Ti4Te5S (C2/m)

Ti4Te5S was built from Zr4Te5S (C2/m) by replacing Zr by Ti.

How was it computed?
Structure relaxed by r2SCAN in the program VASP. Relaxed separately: PBEsol (VASP) and the machine-learned potential PET-MAD-S 1.6.

Computing times, on virtual CPUs of a shared Intel Xeon server
Method | k-points | One run
r2SCAN (VASP) | 8×4×8 | 3.8 min on 8 CPUs
PBEsol (VASP) | 8×4×8 | 3 min on 4 CPUs
PET-MAD-S 1.6 | n/a | under 1 s on 1 CPU
One run is the wall time to compute the 10-atom cell from scratch, at fixed geometry with those k-points, plus any analysis of its bands, orbitals and charges, which differs between methods.

The formation energy's elemental references include the S8 molecule. The density of states is a broadened average over interpolated bands, and can be 20% or more from the value at the Fermi level itself.

Where are the atoms?
The crystal is monoclinic (C2/m). Its primitive cell in JSON:
{"lattice_angstrom": [[0.0, 0.0, 3.7053], [-7.7126, 0.0235, 0.0], [1.7955, -8.2436, -1.8526]], "species": ["S", "Ti", "Ti", "Ti", "Ti", "Te", "Te", "Te", "Te", "Te"], "fractional": [[0.0, 0.5, 0.0], [0.1426, 0.5726, 0.2852], [0.8574, 0.4274, 0.7148], [0.4982, 0.7075, 0.9964], [0.5018, 0.2925, 0.0036], [0.0, 0.0, 0.0], [0.3284, 0.6716, 0.6568], [0.6716, 0.3284, 0.3432], [0.3373, 0.1608, 0.6746], [0.6627, 0.8392, 0.3254]]}

What is known of its stability?
At 0 K, PET-MAD-S 1.6 finds no imaginary vibration in a supercell of 20 atoms.

What does the calculation predict?
Method | Formation energy (eV/atom) | Volume per atom (Å³) | Bulk modulus (GPa) | Density of states at E_F (states/eV per atom)
r2SCAN | −0.942 | 23.54 | n/a | 0.42
PBEsol | −0.885 | 22.09 | n/a | 0.45
PET-MAD-S 1.6 | −0.953 | 23.74 | 49 | n/a

It has no band gap in r2SCAN, and the states at the Fermi level are mainly Ti d and Te p.